Relaxed structures: PbMoO4

One point defect at a time was put into PbMoO4: O vacancy; Mo vacancy; Pb vacancy. The perfect cell has 24 atoms. Its lattice was held, and the atoms relaxed.

PbMoO4 (C2/c), relaxed in PBEsol (VASP):
{"group": "C2/c", "cell": {"a": 7.678, "b": 11.961, "c": 5.429, "beta": 135.0}, "sites": [["Mo", "4e", 0, 0.1249, 0.75], ["O", "8f", 0.1415, 0.2071, 0.6577], ["O", "8f", 0.2339, 0.0428, 0.1255], ["Pb", "4e", 0, 0.375, 0.25]]}

A neutral O vacancy in PbMoO4 (C2/c), 24-atom cell, spin-polarized, relaxed in PBEsol (VASP):
23
Lattice="-2.7145 -2.7145 5.9805 2.7145 2.7145 5.9805 -5.4291 5.4291 0" pbc="T T T"
O -4.156 3.406 2.084
O -0.601 1.662 2.385
Pb -2.651 0.089 2.948
O -6.428 3.937 3.847
O -0.851 4.085 3.851
O -4.961 1.499 3.991
O 1.36 1.752 4.422
O -1.9 1.578 4.99
O -3.527 4 5.01
Mo 2.416 2.82 5.938
Mo -2.763 2.74 6.004
Pb -5.396 5.456 6.011
O -6.788 3.095 6.539
O -4.008 1.802 6.917
O -1.512 3.507 7
O 1.334 1.817 7.075
O -4.064 4.534 7.838
O -1.263 0.802 8.098
Pb -5.487 2.535 8.708
Mo -2.88 5.432 8.857
Mo -2.394 0.119 9.284
O -1.113 1.505 10.933
Pb -2.856 2.818 11.784

A neutral Mo vacancy in PbMoO4 (C2/c), 24-atom cell, relaxed in PBEsol (VASP):
23
Lattice="-2.7145 -2.7145 5.9805 2.7145 2.7145 5.9805 -5.4291 5.4291 0" pbc="T T T"
O -1.496 1.37 2.319
O -3.933 4.059 2.319
Mo -0.321 2.391 3.241
Mo -5.108 3.038 3.241
O -4.032 1.78 4.03
O -1.397 3.649 4.03
O 0.85 1.264 4.118
O -6.279 4.165 4.118
O -1.701 1.201 5.054
O -3.728 4.228 5.054
Mo -2.715 2.715 5.706
Pb 0 0 6.07
O -3.89 2.028 6.778
O -1.54 3.402 6.778
O 0.602 1.671 7.204
O -6.031 3.759 7.204
O -2.175 0.398 7.946
O -3.255 5.031 7.946
Pb 0.006 2.44 9.087
Pb -5.435 2.989 9.087
O -1.406 1.557 10.255
O -4.023 3.872 10.255
Pb -2.715 2.715 11.691

A neutral Pb vacancy in PbMoO4 (C2/c), 24-atom cell, relaxed in PBEsol (VASP):
23
Lattice="-2.7145 -2.7145 5.9805 2.7145 2.7145 5.9805 -5.4291 5.4291 0" pbc="T T T"
Mo 0 0 0.198
O -0.997 1.375 1.9
O -4.433 4.054 1.9
Mo -0.072 2.423 3.003
Mo -5.357 3.006 3.003
O -4.205 1.951 3.857
O -1.224 3.479 3.857
O 0.803 1.259 4.055
O -6.232 4.171 4.055
O -1.814 1.171 5.121
O -3.615 4.258 5.121
Mo -2.715 2.715 5.785
Pb 0 0 5.89
O 1.196 1.705 6.846
O -6.625 3.725 6.846
O -3.901 2.071 6.859
O -1.529 3.359 6.859
O -1.571 0.693 8.164
O -3.858 4.736 8.164
Pb -0.134 2.644 8.971
Pb -5.296 2.785 8.971
O -0.728 1.124 11.074
O -4.701 4.305 11.074
